Relaxed structures: GaAl3PAs3

Biaxial strain was applied to GaAl3PAs3 in the (001) plane. Positive strain is tensile. Indices refer to the conventional cell of the ordered crystal (Amm2). The atoms and the rest of the lattice relaxed, so that the only stress is the imposed one.

GaAl3PAs3 (Amm2), relaxed in r2SCAN (VASP):
{"group": "Amm2", "cell": {"a": 3.976, "b": 7.951, "c": 11.24}, "sites": [["Al", "2b", 0.5, 0, 0.5], ["Al", "4d", 0, 0.2455, 0.7522], ["As", "2a", 0, 0, 0.3747], ["As", "4e", 0.5, 0.2498, 0.6253], ["Ga", "2b", 0.5, 0, 0.9958], ["P", "2a", 0, 0, 0.8747]]}

GaAl3PAs3 (Amm2), relaxed in PBEsol (VASP):
{"group": "Amm2", "cell": {"a": 3.976, "b": 7.953, "c": 11.24}, "sites": [["Al", "2b", 0.5, 0, 0.4997], ["Al", "4d", 0, 0.2448, 0.7523], ["As", "2a", 0, 0, 0.3743], ["As", "4e", 0.5, 0.2499, 0.1251], ["Ga", "2b", 0.5, 0, 0.9958], ["P", "2a", 0, 0, 0.8755]]}

GaAl3PAs3 (Amm2), relaxed in PBEsol+D3(BJ) (GPAW):
{"group": "Amm2", "cell": {"a": 3.951, "b": 7.898, "c": 11.162}, "sites": [["Al", "2b", 0.5, 0, 0.4996], ["Al", "4d", 0, 0.2449, 0.7522], ["As", "2a", 0, 0, 0.3741], ["As", "4e", 0.5, 0.2495, 0.6254], ["Ga", "2b", 0.5, 0, 0.9962], ["P", "2a", 0, 0, 0.8748]]}

GaAl3PAs3 (Amm2), -3% biaxial strain in the (001) plane, relaxed in r2SCAN (VASP):
{"group": "Amm2", "cell": {"a": 3.857, "b": 7.713, "c": 11.548}, "sites": [["Al", "2b", 0.5, 0, 0.5002], ["Al", "4d", 0, 0.2456, 0.7521], ["As", "2a", 0, 0, 0.3749], ["As", "4e", 0.5, 0.2499, 0.1251], ["Ga", "2b", 0.5, 0, 0.9956], ["P", "2a", 0, 0, 0.8749]]}

GaAl3PAs3 (Amm2), -3% biaxial strain in the (001) plane, relaxed in PBEsol (VASP):
{"group": "Amm2", "cell": {"a": 3.857, "b": 7.715, "c": 11.564}, "sites": [["Al", "2b", 0.5, 0, 0.5002], ["Al", "4d", 0, 0.245, 0.7522], ["As", "2a", 0, 0, 0.3746], ["As", "4e", 0.5, 0.2494, 0.1249], ["Ga", "2b", 0.5, 0, 0.9954], ["P", "2a", 0, 0, 0.8756]]}

GaAl3PAs3 (Amm2), -1.5% biaxial strain in the (001) plane, relaxed in r2SCAN (VASP):
{"group": "Amm2", "cell": {"a": 3.917, "b": 7.832, "c": 11.396}, "sites": [["Al", "2b", 0.5, 0, 0.5], ["Al", "4d", 0, 0.2455, 0.7521], ["As", "2a", 0, 0, 0.3746], ["As", "4e", 0.5, 0.2498, 0.6252], ["Ga", "2b", 0.5, 0, 0.9958], ["P", "2a", 0, 0, 0.8749]]}

GaAl3PAs3 (Amm2), -1.5% biaxial strain in the (001) plane, relaxed in PBEsol (VASP):
{"group": "Amm2", "cell": {"a": 3.917, "b": 7.834, "c": 11.405}, "sites": [["Al", "2b", 0.5, 0, 0.4998], ["Al", "4d", 0, 0.2448, 0.7523], ["As", "2a", 0, 0, 0.3743], ["As", "4e", 0.5, 0.2498, 0.125], ["Ga", "2b", 0.5, 0, 0.9958], ["P", "2a", 0, 0, 0.8757]]}

GaAl3PAs3 (Amm2), +1.5% biaxial strain in the (001) plane, relaxed in r2SCAN (VASP):
{"group": "Amm2", "cell": {"a": 4.036, "b": 8.071, "c": 11.081}, "sites": [["Al", "2b", 0.5, 0, 0.4999], ["Al", "4d", 0, 0.2455, 0.7522], ["As", "2a", 0, 0, 0.3746], ["As", "4e", 0.5, 0.2497, 0.6254], ["Ga", "2b", 0.5, 0, 0.9958], ["P", "2a", 0, 0, 0.8745]]}

GaAl3PAs3 (Amm2), +1.5% biaxial strain in the (001) plane, relaxed in PBEsol (VASP):
{"group": "Amm2", "cell": {"a": 4.036, "b": 8.073, "c": 11.071}, "sites": [["Al", "2b", 0.5, 0, 0.4996], ["Al", "4d", 0, 0.2448, 0.7523], ["As", "2a", 0, 0, 0.3741], ["As", "4e", 0.5, 0.25, 0.6252], ["Ga", "2b", 0.5, 0, 0.9959], ["P", "2a", 0, 0, 0.8753]]}

GaAl3PAs3 (Amm2), +3% biaxial strain in the (001) plane, relaxed in r2SCAN (VASP):
{"group": "Amm2", "cell": {"a": 4.096, "b": 8.19, "c": 10.917}, "sites": [["Al", "2b", 0.5, 0, 0.4996], ["Al", "4d", 0, 0.2454, 0.7522], ["As", "2a", 0, 0, 0.3744], ["As", "4e", 0.5, 0.2494, 0.6255], ["Ga", "2b", 0.5, 0, 0.9961], ["P", "2a", 0, 0, 0.8744]]}

GaAl3PAs3 (Amm2), +3% biaxial strain in the (001) plane, relaxed in PBEsol (VASP):
{"group": "Amm2", "cell": {"a": 4.096, "b": 8.192, "c": 10.896}, "sites": [["Al", "2b", 0.5, 0, 0.4994], ["Al", "4d", 0, 0.2448, 0.7524], ["As", "2a", 0, 0, 0.374], ["As", "4e", 0.5, 0.2498, 0.6253], ["Ga", "2b", 0.5, 0, 0.9961], ["P", "2a", 0, 0, 0.8752]]}

GaAl3PAs3 (Amm2), +3% biaxial strain in the (001) plane, relaxed in PBEsol+D3(BJ) (GPAW):
{"group": "Amm2", "cell": {"a": 4.07, "b": 8.135, "c": 10.795}, "sites": [["Al", "2b", 0.5, 0, 0.4993], ["Al", "4d", 0, 0.2448, 0.7523], ["As", "2a", 0, 0, 0.3739], ["As", "4e", 0.5, 0.2493, 0.6256], ["Ga", "2b", 0.5, 0, 0.9964], ["P", "2a", 0, 0, 0.8745]]}

GaAl3PAs3 (Amm2), +3% biaxial strain in the (001) plane, other dimensions held, relaxed in r2SCAN (VASP):
{"group": "Amm2", "cell": {"a": 4.096, "b": 8.19, "c": 11.24}, "sites": [["Al", "2b", 0.5, 0, 0.4998], ["Al", "4d", 0, 0.2455, 0.7522], ["As", "2a", 0, 0, 0.3746], ["As", "4e", 0.5, 0.2493, 0.6254], ["Ga", "2b", 0.5, 0, 0.9961], ["P", "2a", 0, 0, 0.8743]]}

GaAl3PAs3 (Amm2), +3% biaxial strain in the (001) plane, other dimensions held, relaxed in PBEsol (VASP):
{"group": "Amm2", "cell": {"a": 4.096, "b": 8.192, "c": 11.24}, "sites": [["Al", "2b", 0.5, 0, 0.4996], ["Al", "4d", 0, 0.2449, 0.7523], ["As", "2a", 0, 0, 0.3743], ["As", "4e", 0.5, 0.2496, 0.6252], ["Ga", "2b", 0.5, 0, 0.9961], ["P", "2a", 0, 0, 0.875]]}
